Relaxed structures: Hf

In pure Hf, every Hf atom was replaced by Ti or Zr. Each began in the structure of Hf, and the atoms and the lattice relaxed within its symmetry.

Hf (P63/mmc), relaxed in PW91 (VASP):
{"group": "P6_3/mmc", "cell": {"a": 3.2, "c": 5.054}, "sites": [["Hf", "2c", "1/3", "2/3", 0.25]]}

Ti (P63/mmc), relaxed in PW91 (VASP):
{"group": "P6_3/mmc", "cell": {"a": 2.931, "c": 4.649}, "sites": [["Ti", "2c", "1/3", "2/3", 0.25]]}

Zr (P63/mmc), relaxed in PW91 (VASP):
{"group": "P6_3/mmc", "cell": {"a": 3.224, "c": 5.185}, "sites": [["Zr", "2c", "1/3", "2/3", 0.25]]}
